Computed properties of La4OsRhFe2Si8 (Cm)

This crystal was derived from La2RuFeSi4 (Amm2) by replacing Ru by Os, then replacing 50% of the Os by Rh in an ordered pattern.

VASP relaxed the cell in r2SCAN, with PBE PAW potentials (Si, Fe, Rh_pv, La, Os), a 450 eV cutoff, Gaussian smearing of 0.1 eV. A copy was also relaxed with PBEsol (VASP) and the machine-learned potential MACE-MPA-0.

Computing times, on virtual CPUs of a shared Intel Xeon server
Method | k-points | One run
r2SCAN (VASP) | 6×6×4 | 4.6 min on 16 CPUs
PBEsol (VASP) | 6×6×4 | 3.5 min on 12 CPUs
MACE-MPA-0 | n/a | under 1 s on 1 CPU
One run is the wall time to compute the 16-atom cell from scratch, at fixed geometry with those k-points, plus any analysis of its bands, orbitals and charges, which differs between methods.

The properties listed below are for a state with no moment on Fe. The density of states is a broadened average over interpolated bands, and can be 20% or more from the value at the Fermi level itself.

data_La4OsRhFe2Si8
_symmetry_space_group_name_H-M 'Cm'
_symmetry_Int_Tables_number 8
_cell_length_a 8.464
_cell_length_b 8.186
_cell_length_c 8.849
_cell_angle_alpha 90
_cell_angle_beta 103.82
_cell_angle_gamma 90
loop_
_atom_site_label
_atom_site_fract_x
_atom_site_fract_y
_atom_site_fract_z
Si1 0.4288 0.2498 0.7165
Si2 0.3544 0.2497 0.4173
Si3 0.0394 0 0.1641
Si4 0.5426 0 0.1641
Si5 0.4664 0 0.8633
Si6 0.9661 0 0.8642
Fe1 0.0725 0.25 0.2899
Rh1 0.322 0 0.2884
Os1 0.8224 0 0.2898
La1 0.2501 0.25 0.0003
La2 0.1435 0 0.5787
La3 0.6455 0 0.578

At 0 K, MACE-MPA-0 finds no imaginary vibration in a supercell of 64 atoms.

Method | Formation energy (eV/atom) | Volume per atom (Å³) | Bulk modulus (GPa) | Density of states within 0.4 eV of E_F (states/eV per atom)
r2SCAN | −0.724 | 18.60 | n/a | 0.47
PBEsol | −0.794 | 18.11 | n/a | 0.55
MACE-MPA-0 | −0.748 | 18.74 | 105 | n/a

It has no band gap in r2SCAN. r2SCAN in the program GPAW has no result, as it didn't converge within the allowed steps.